Relaxed structures: W2Rh3Zn

Films of W2Rh3Zn with (110) faces were cut to different thicknesses. Each has the bulk's composition, and bare surfaces. The in-plane lattice was held at the bulk's, and all atoms relaxed.

W2Rh3Zn (P4/mmm), relaxed in PBEsol:
{"group": "P4/mmm", "cell": {"a": 2.772, "c": 10.96}, "sites": [["Rh", "1c", 0.5, 0.5, 0], ["Rh", "2h", 0.5, 0.5, 0.3405], ["W", "2g", 0, 0, 0.1752], ["Zn", "1b", 0, 0, 0.5]]}

The (110) surface of W2Rh3Zn (P4/mmm), 3.9 Å film, relaxed in r2SCAN:
12
Lattice="10.9979 0 0 0 3.9374 0 0 0 14.957" pbc="T T F"
Zn 5.499 1.969 6.406
Rh 3.763 0 6.498
Rh 7.235 0 6.498
Rh 0 0 6.606
W 1.975 1.969 6.661
W 9.023 1.969 6.661
W 1.975 0 8.296
W 9.023 0 8.296
Rh 0 1.969 8.351
Rh 3.763 1.969 8.459
Rh 7.235 1.969 8.459
Zn 5.499 0 8.551

The (110) surface of W2Rh3Zn (P4/mmm), 3.9 Å film, relaxed in PBEsol:
12
Lattice="10.9607 0 0 0 3.9206 0 0 0 14.957" pbc="T T F"
Zn 5.48 1.96 6.397
Rh 3.75 0 6.512
Rh 7.211 0 6.512
Rh 0 0 6.613
W 1.966 1.96 6.656
W 8.994 1.96 6.656
W 1.966 0 8.301
W 8.994 0 8.301
Rh 0 1.96 8.344
Rh 3.75 1.96 8.445
Rh 7.211 1.96 8.445
Zn 5.48 0 8.56

The (110) surface of W2Rh3Zn (P4/mmm), 5.9 Å film, relaxed in r2SCAN:
18
Lattice="10.9979 0 0 0 3.9374 0 0 0 16.9139" pbc="T T F"
Zn 5.499 1.969 6.325
Rh 3.638 0 6.44
Rh 7.36 0 6.44
Rh 0 0 6.603
W 1.998 1.969 6.639
W 8.999 1.969 6.639
W 1.902 0 8.457
Zn 5.499 0 8.457
W 9.096 0 8.457
Rh 0 1.969 8.457
Rh 3.807 1.969 8.457
Rh 7.191 1.969 8.457
Rh 0 0 10.311
W 1.998 1.969 10.275
W 8.999 1.969 10.275
Rh 3.638 0 10.474
Rh 7.36 0 10.474
Zn 5.499 1.969 10.589

The (110) surface of W2Rh3Zn (P4/mmm), 5.9 Å film, relaxed in PBEsol:
18
Lattice="10.9607 0 0 0 3.9206 0 0 0 16.9139" pbc="T T F"
Zn 5.48 1.96 6.338
Rh 3.632 0 6.461
Rh 7.328 0 6.461
Rh 0 0 6.609
W 1.98 1.96 6.634
W 8.981 1.96 6.634
W 1.895 0 8.457
Zn 5.48 0 8.457
W 9.066 0 8.457
Rh 0 1.96 8.457
Rh 3.779 1.96 8.457
Rh 7.181 1.96 8.457
Rh 0 0 10.305
W 1.98 1.96 10.28
W 8.981 1.96 10.28
Rh 3.632 0 10.453
Rh 7.328 0 10.453
Zn 5.48 1.96 10.576

The (110) surface of W2Rh3Zn (P4/mmm), 7.8 Å film, relaxed in r2SCAN:
24
Lattice="10.9979 0 0 0 3.9374 0 0 0 18.8709" pbc="T T F"
Zn 5.499 1.969 6.28
Rh 3.641 0 6.418
Rh 7.357 0 6.418
Rh 0 0 6.595
W 1.998 1.969 6.708
W 9 1.969 6.708
Zn 5.499 0 8.299
Rh 3.843 1.969 8.44
Rh 7.155 1.969 8.44
W 1.933 0 8.451
W 9.064 0 8.451
Rh 0 1.969 8.468
Rh 0 0 10.403
Rh 3.843 0 10.431
Rh 7.155 0 10.431
W 1.933 1.969 10.42
W 9.064 1.969 10.42
Zn 5.499 1.969 10.572
W 1.998 0 12.163
W 9 0 12.163
Rh 0 1.969 12.276
Rh 3.641 1.969 12.453
Rh 7.357 1.969 12.453
Zn 5.499 0 12.591

The (110) surface of W2Rh3Zn (P4/mmm), 7.8 Å film, relaxed in PBEsol:
24
Lattice="10.9607 0 0 0 3.9206 0 0 0 18.8709" pbc="T T F"
Zn 5.48 1.96 6.296
Rh 3.631 0 6.443
Rh 7.33 0 6.443
Rh 0 0 6.608
W 1.98 1.96 6.7
W 8.981 1.96 6.7
Zn 5.48 0 8.316
Rh 3.817 1.96 8.445
Rh 7.143 1.96 8.445
W 1.926 0 8.458
W 9.035 0 8.458
Rh 0 1.96 8.475
Rh 0 0 10.396
Rh 3.817 0 10.426
Rh 7.143 0 10.426
W 1.926 1.96 10.413
W 9.035 1.96 10.413
Zn 5.48 1.96 10.555
W 1.98 0 12.171
W 8.981 0 12.171
Rh 0 1.96 12.263
Rh 3.631 1.96 12.428
Rh 7.33 1.96 12.428
Zn 5.48 0 12.575
